Computed properties of BaZrPt (P4/nmm)

The starting structure is a calculated one from the Alexandria database (agm001015443).

How was it computed?
The geometry is from r2SCAN (our DFT code, 500 eV cutoff) under symmetry constraints. Values from the hybrid HSE06 (our DFT code) follow a separate relaxation.

Computing times, on virtual CPUs of a shared AMD EPYC server
Method | k-points | One run
r2SCAN (our DFT code) | 8×8×5 | 44 s on 1 CPU
mBEEF (VASP) | 8×8×5 | not given
r2SCAN+SOC (our DFT code) | 8×8×5 | 93 s on 1 CPU
HSE06 (our DFT code) | 7×7×4 | 60 s on 4 CPUs
HISS+SOC (our DFT code) | 7×7×4 | 2 min on 16 CPUs
One run is the wall time to compute the 6-atom cell from scratch, at fixed geometry with those k-points, plus any analysis of its bands, orbitals and charges, which differs between methods.

The plasma energy is the unscreened one, from the bands' slopes on the Fermi surface, which was sampled on a fine grid of its own, and not on the k-mesh. It is not the plasmon's energy, which is shifted by transitions between bands. Among metals that have been measured, Drude fits to optical data mostly come within 10% of such values for simple and noble metals. They are up to about 40% lower for transition metals and their compounds, and lower still for strongly correlated ones. The mean over directions is a root mean square. Spin-orbit coupling can matter with Pt: in tests on metals with 5d elements, it lowered the plasma energy by 5% typically and 17% at most. The resistivity is only the part that phonons cause in a perfect, ordered crystal, by the Boltzmann equation with harmonic phonons and no thermal expansion. In tests, half of 74 compounds measured 1.1 to 2 times r2SCAN's value, or 1.2 to 2.1 times PBEsol's, in part from their defects. A quarter measured more, carbides often several times as much, and a few about a third less than was computed. Spin-orbit coupling is left out, and can matter with Pt: in tests with Ta, W, Re, Ir and Pt, leaving it out put the resistivity 4 to 36% low. The mean over directions is the inverse of the mean conductivity, and is near a polycrystal's value. HSE06 tends to make a metal's bands too wide and its moments too large, so a GGA is often nearer to measurement.

Where are the atoms?
The crystal is tetragonal (P4/nmm). Its primitive cell in extended XYZ format, in Å:
6
Lattice="4.82 0 0 0 4.82 0 0 0 7.4439" pbc="T T T"
Zr 0 0 0
Zr 2.41 2.41 0
Ba 2.41 0 2.799
Ba 0 2.41 4.645
Pt 2.41 0 6.217
Pt 0 2.41 1.226

What does the calculation predict?
Property | r2SCAN | HSE06
Formation energy (eV/atom) | −0.757 | −0.730
Volume per atom (Å³) | 28.82 | 29.02
Resistivity from phonons at 300 K (mean over directions), in μΩ cm | 40 | n/a
Drude plasma energy (mean over directions), in eV | 3.68 | n/a

It has no band gap in r2SCAN. It has none in HSE06 or HISS+SOC either.

What is known of its stability?
At 0 K, r2SCAN finds no imaginary vibration in a supercell of 108 atoms.